Cd2PbSiPAs3 (P1)

Cd2PbSiPAs3 was derived from Mg2Sn2PAs3 (C2) by replacing 50% of the Sn by Pb in an ordered pattern, then replacing Sn by Si, then replacing Mg by Cd.

How was it computed?
r2SCAN: meta-GGA DFT (our DFT code), gave the structure
HSE06: hybrid DFT (VASP), at the r2SCAN geometry
PBEsol: plane-wave DFT (our DFT code), relaxed for itself

Computing times, on virtual CPUs of a shared AMD EPYC server
Method | k-points | One run
r2SCAN (our DFT code) | 5×5×5 | 3.6 min on 1 CPU
r2SCAN (VASP) | 5×5×5 | not given
PBEsol (our DFT code) | 5×5×5 | 2.1 min on 1 CPU
TASK (GPAW) | 5×5×5 | not given
HSE06 (VASP) | 3×3×3 | not given
One run is the wall time to compute the 8-atom cell from scratch, at fixed geometry with those k-points, plus any analysis of its bands, orbitals and charges, which differs between methods.

Spin-orbit coupling is left out of the properties listed below, though the crystal holds Pb. The formation energy's elemental references include orthorhombic P.

What does the calculation predict?
Property | r2SCAN | HSE06 | PBEsol
Band gap (eV) | 0.25 | 0.58 | 0.00
Formation energy (eV/atom) | −0.136 | n/a | −0.018
Volume per atom (Å³) | 26.12 | n/a | 25.71
Bulk modulus (GPa) | n/a | n/a | 59

The r2SCAN gap is so narrow that the bands may be crossed or inverted.

What is known of its stability?
At 0 K, r2SCAN finds no imaginary vibration at the zone centre, though the machine-learned potential SevenNet-0 finds a vibration that is very soft or unstable.

Where are the atoms?
data_Cd2PbSiPAs3
_symmetry_space_group_name_H-M 'P1'
_symmetry_Int_Tables_number 1
_cell_length_a 5.983
_cell_length_b 6.017
_cell_length_c 7.161
_cell_angle_alpha 114.59
_cell_angle_beta 114.24
_cell_angle_gamma 90.23
loop_
_atom_site_label
_atom_site_fract_x
_atom_site_fract_y
_atom_site_fract_z
Cd1 0.8608 0.1201 0.2384
Cd2 0.1386 0.8769 0.7555
P1 0.5146 0.254 0.9773
As1 0.9614 0.7132 0.9764
As2 0.7491 0.0311 0.5245
As3 0.275 0.4724 0.523
Pb1 0.3779 0.6153 0.2502
Si1 0.6225 0.3632 0.7546